Crystal record: Ca2Li4Zn3Ga (P-4m2)

This crystal was modelled from Ca2Au4Zn3Ga (P-4m2) by replacing Au by Li.

How was it computed?
VASP relaxed the cell in r2SCAN, with PBE PAW potentials (Li_sv, Ca_sv, Zn, Ga_d), a 520 eV cutoff, Gaussian smearing of 0.1 eV. A copy was also relaxed with PBEsol (VASP) and the machine-learned potential MACE-MPA-0.

Computing times, on virtual CPUs of a shared Intel Xeon server
Method | k-points | One run
r2SCAN (VASP) | 7×7×3 | not given
r2SCAN (GPAW) | 7×7×3 | 5.4 min on 4 CPUs
PBEsol (VASP) | 7×7×3 | not given
TASK (VASP) | 7×7×3 | not given
MACE-MPA-0 | n/a | under 1 s on 1 CPU
One run is the wall time to compute the 10-atom cell from scratch, at fixed geometry with those k-points, plus any analysis of its bands, orbitals and charges, which differs between methods.

In a related crystal, the density of states at E_F still moved on a denser k-mesh. The density of states is a broadened average over interpolated bands, and can be 20% or more from the value at the Fermi level itself.

What does the calculation predict?
Property | r2SCAN | PBEsol | MACE-MPA-0
Formation energy (eV/atom) | −0.134 | −0.114 | −0.149
Volume per atom (Å³) | 20.49 | 19.88 | 20.71
Bulk modulus (GPa) | n/a | n/a | 28
Density of states at E_F (states/eV per atom) | 0.47 | 0.53 | n/a

It has no band gap in r2SCAN.

What is known of its stability?
At 0 K, MACE-MPA-0 finds it unstable, with imaginary vibration in a supercell of 40 atoms (down to 37i cm⁻¹).

Where are the atoms?
The crystal is tetragonal (P-4m2). Its primitive cell in JSON:
{"lattice_angstrom": [[3.0016, 0.0, 3.0016], [3.0016, 0.0, -3.0016], [0.0, 11.3725, 0.0]], "species": ["Ca", "Ca", "Zn", "Zn", "Zn", "Ga", "Li", "Li", "Li", "Li"], "fractional": [[0.0, 0.5, 0.2694], [0.5, 0.0, 0.7306], [0.5, 0.5, 0.5], [0.0, 0.5, 0.8504], [0.5, 0.0, 0.1496], [0.0, 0.0, 0.5], [0.0, 0.0, 0.0], [0.5, 0.5, 0.0], [0.0, 0.5, 0.6256], [0.5, 0.0, 0.3744]]}